Relaxed structures: Ta3CN2

Films of Ta3CN2 with (010) faces were cut to different thicknesses. Each has the bulk's composition, and bare surfaces. Indices refer to the conventional cell of the ordered crystal (Imm2). On the hexagonal axes of the simpler crystal in which C and N aren't told apart, (010) is of the type {10-10}. The in-plane lattice was held at the bulk's, and all atoms relaxed.

Ta3CN2 (Imm2), relaxed in PBEsol (VASP):
{"group": "Imm2", "cell": {"a": 5.822, "b": 9.003, "c": 5.257}, "sites": [["C", "4d", 0, 0.1982, 0.6984], ["N", "2a", 0, 0, 0.1126], ["N", "2b", 0, 0.5, 0.6041], ["N", "4d", 0, 0.3064, 0.1964], ["Ta", "2a", 0, 0, 0.4999], ["Ta", "2b", 0, 0.5, 0.9931], ["Ta", "8e", 0.25, 0.1669, 0.0002]]}

The (010) surface of Ta3CN2 (Imm2), 4.5 Å film, relaxed in PBEsol (VASP):
12
Lattice="5.2572 0 0 0 5.8222 0 0 0 16.5697" pbc="T T F"
C 1.551 0 6.513
N 1.476 2.911 6.617
Ta 0.17 1.437 6.916
Ta 0.17 4.385 6.916
Ta 2.573 0 8.285
N 4.61 0 8.285
Ta 2.553 2.911 8.285
N 4.558 2.911 8.285
Ta 0.17 1.437 9.654
Ta 0.17 4.385 9.654
N 1.476 2.911 9.952
C 1.551 0 10.056

The (010) surface of Ta3CN2 (Imm2), 9.0 Å film, relaxed in PBEsol (VASP):
24
Lattice="5.2572 0 0 0 5.8222 0 0 0 21.0711" pbc="T T F"
C 1.571 0 6.459
N 1.545 2.911 6.624
Ta 0.267 1.448 6.906
Ta 0.267 4.374 6.906
N 4.62 0 8.245
Ta 2.569 0 8.29
Ta 2.615 2.911 8.337
N 4.643 2.911 8.253
Ta 5.197 1.457 9.781
Ta 5.197 4.365 9.781
C 1.524 0 10.081
N 1.529 2.911 10.056
N 4.158 0 11.015
C 4.153 2.911 10.99
Ta 2.568 1.454 11.29
Ta 2.568 4.368 11.29
Ta 5.243 0 12.734
N 2.015 0 12.818
N 1.991 2.911 12.826
Ta 5.197 2.911 12.781
Ta 2.895 1.463 14.165
Ta 2.895 4.359 14.165
N 4.174 0 14.447
C 4.2 2.911 14.612

The (010) surface of Ta3CN2 (Imm2), 13.5 Å film, relaxed in PBEsol (VASP):
36
Lattice="5.2572 0 0 0 5.8222 0 0 0 25.5725" pbc="T T F"
C 1.572 0 6.444
N 1.553 2.911 6.62
Ta 0.281 1.445 6.917
Ta 0.281 4.377 6.917
Ta 2.594 0 8.27
N 4.645 0 8.259
Ta 2.632 2.911 8.325
N 4.662 2.911 8.262
Ta 5.218 1.455 9.79
Ta 5.218 4.367 9.79
N 1.556 2.911 10.045
C 1.566 0 10.056
N 4.186 0 11.039
C 4.167 2.911 10.995
Ta 2.593 1.455 11.285
Ta 2.593 4.367 11.285
N 2.042 0 12.786
Ta 5.256 0 12.786
N 1.994 2.911 12.786
Ta 5.219 2.911 12.786
Ta 2.593 1.455 14.288
Ta 2.593 4.367 14.288
N 4.186 0 14.534
C 4.167 2.911 14.578
C 1.566 0 15.516
N 1.556 2.911 15.528
Ta 5.218 1.455 15.783
Ta 5.218 4.367 15.783
Ta 2.632 2.911 17.247
Ta 2.594 0 17.303
N 4.645 0 17.313
N 4.662 2.911 17.311
Ta 0.281 1.445 18.656
Ta 0.281 4.377 18.656
N 1.553 2.911 18.952
C 1.572 0 19.129
